Relaxed structures: TiSi

In TiSi, every Ti atom was replaced by Ni, Pd, Hf or Pt. Each began in the structure of TiSi, and the atoms and the lattice relaxed within its symmetry.

NiSi (Cmmm), relaxed in PBEsol (VASP):
{"group": "Cmmm", "cell": {"a": 3.989, "b": 4.011, "c": 2.764}, "sites": [["Ni", "2d", 0, 0, 0.5], ["Si", "2b", 0, 0.5, 0]]}

NiSi (Pnma), held on the lattice of TiSi, relaxed in PBEsol (VASP):
{"group": "Pnma", "cell": {"a": 6.455, "b": 3.622, "c": 4.963}, "sites": [["Ni", "4c", 0.2235, 0.25, 0.065], ["Si", "4c", 0.0319, 0.25, 0.6762]]}
